Relaxed structures: Fe4Co3PtNi2

Films of Fe4Co3PtNi2 with (010) faces were cut to different thicknesses. Each has the bulk's composition, and bare surfaces. Indices refer to the conventional cell of the ordered crystal (Amm2). The in-plane lattice was held at the bulk's, and all atoms relaxed.

The (010) surface of Fe4Co3PtNi2 (Amm2), 3.6 Å film, spin-polarized, relaxed in PBEsol:
20
Lattice="17.8087 0 0 0 3.5098 0 0 0 14.8003" pbc="T T F"
Pt 1.831 0 6.246
Fe 15.931 0 6.396
Ni 17.745 1.755 6.355
Ni 14.214 1.755 6.526
Fe 5.464 0 6.555
Fe 12.408 0 6.616
Co 3.69 1.755 6.586
Co 7.158 1.755 6.742
Fe 8.886 0 6.776
Co 10.62 1.755 6.784
Fe 17.791 0 8.024
Co 1.716 1.755 8.017
Co 16.063 1.755 8.058
Fe 3.504 0 8.184
Fe 14.369 0 8.245
Co 12.594 1.755 8.215
Ni 5.31 1.755 8.274
Fe 7.026 0 8.404
Ni 8.84 1.755 8.446
Pt 10.735 0 8.555

The (010) surface of Fe4Co3PtNi2 (Amm2), 5.4 Å film, spin-polarized, relaxed in PBEsol:
30
Lattice="17.8087 0 0 0 3.5098 0 0 0 16.6006" pbc="T T F"
Pt 1.853 0 6.455
Fe 5.422 0 6.475
Fe 8.777 0 6.498
Co 7.107 1.755 6.533
Co 10.615 1.755 6.475
Fe 12.455 0 6.558
Fe 15.997 0 6.633
Co 3.744 1.755 6.588
Ni 14.203 1.755 6.631
Ni 17.783 1.755 6.646
Fe 0.056 0 8.3
Fe 3.646 0 8.3
Fe 7.09 0 8.3
Pt 10.603 0 8.3
Fe 14.207 0 8.3
Co 1.877 1.755 8.3
Ni 5.403 1.755 8.3
Ni 8.806 1.755 8.3
Co 12.418 1.755 8.3
Co 16.016 1.755 8.3
Fe 12.455 0 10.043
Fe 15.997 0 9.968
Co 3.744 1.755 10.013
Ni 14.203 1.755 9.969
Ni 17.783 1.755 9.955
Pt 1.853 0 10.145
Fe 5.422 0 10.126
Fe 8.777 0 10.102
Co 7.107 1.755 10.068
Co 10.615 1.755 10.126

The (010) surface of Fe4Co3PtNi2 (Amm2), 7.2 Å film, spin-polarized, relaxed in PBEsol:
40
Lattice="17.8087 0 0 0 3.5098 0 0 0 18.4009" pbc="T T F"
Pt 1.932 0 6.39
Fe 12.407 0 6.52
Fe 15.984 0 6.481
Ni 0.02 1.755 6.489
Co 10.506 1.755 6.522
Ni 14.176 1.755 6.5
Fe 5.475 0 6.591
Fe 8.725 0 6.633
Co 3.829 1.755 6.65
Co 7.098 1.755 6.73
Fe 0.025 0 8.132
Co 16.02 1.755 8.125
Fe 14.236 0 8.186
Co 1.837 1.755 8.198
Co 12.467 1.755 8.234
Fe 3.626 0 8.345
Pt 10.633 0 8.327
Fe 7.085 0 8.49
Ni 5.372 1.755 8.471
Ni 8.827 1.755 8.475
Fe 15.989 0 9.911
Ni 14.276 1.755 9.93
Ni 17.731 1.755 9.925
Pt 1.728 0 10.074
Fe 12.53 0 10.056
Fe 5.332 0 10.215
Co 3.563 1.755 10.167
Co 10.742 1.755 10.203
Fe 8.929 0 10.269
Co 7.115 1.755 10.276
Co 16.002 1.755 11.671
Fe 14.379 0 11.81
Fe 17.63 0 11.768
Co 12.733 1.755 11.751
Fe 3.503 0 11.881
Fe 7.08 0 11.92
Co 1.601 1.755 11.879
Ni 5.272 1.755 11.901
Ni 8.925 1.755 11.911
Pt 10.836 0 12.011
